Relaxed structures: InGa2AlO6

One point defect at a time was put into InGa2AlO6: Al vacancy; In-on-Al antisite; Ga-on-In antisite. The perfect cell has 40 atoms. Its lattice was held, and the atoms relaxed.

A neutral Al vacancy in InGa2AlO6 (R3), 40-atom cell, spin-polarized, relaxed in r2SCAN (VASP):
{"group": "R3", "cell": {"a": 10.141, "c": 13.645}, "sites": [["Al", "9b", 0.1658, 0.3335, 0.6826], ["Ga", "3a", 0, 0, 0.1606], ["Ga", "3a", 0, 0, 0.649], ["Ga", "9b", 0.1651, 0.8286, 0.9807], ["Ga", "9b", 0.1671, 0.8262, 0.476], ["In", "3a", 0, 0, 0.8636], ["In", "9b", 0.1661, 0.3337, 0.1996], ["O", "9b", 0.0009, 0.6628, 0.7429], ["O", "9b", 0.0056, 0.1599, 0.7457], ["O", "9b", 0.0062, 0.1759, 0.0796], ["O", "9b", 0.0337, 0.3502, 0.5877], ["O", "9b", 0.0337, 0.851, 0.5837], ["O", "9b", 0.1427, 0.4638, 0.0807], ["O", "9b", 0.1541, 0.6847, 0.5876], ["O", "9b", 0.1609, 0.1426, 0.2455]]}

A neutral Ga-on-In antisite in InGa2AlO6 (R3), 40-atom cell, relaxed in r2SCAN (VASP):
{"group": "R3", "cell": {"a": 10.141, "c": 13.645}, "sites": [["Al", "3a", 0, 0, 0.3498], ["Al", "9b", 0.1658, 0.334, 0.6826], ["Ga", "3a", 0, 0, 0.1404], ["Ga", "3a", 0, 0, 0.6505], ["Ga", "3a", 0, 0, 0.8574], ["Ga", "9b", 0.0047, 0.5027, 0.6469], ["Ga", "9b", 0.1682, 0.8303, 0.4742], ["In", "9b", 0.1664, 0.3337, 0.1944], ["O", "9b", 0.0048, 0.1755, 0.0802], ["O", "9b", 0.0048, 0.6773, 0.0777], ["O", "9b", 0.006, 0.1579, 0.7497], ["O", "9b", 0.0299, 0.3451, 0.589], ["O", "9b", 0.0316, 0.8449, 0.5883], ["O", "9b", 0.1516, 0.1362, 0.254], ["O", "9b", 0.1665, 0.6828, 0.5833], ["O", "9b", 0.1678, 0.4952, 0.0803]]}
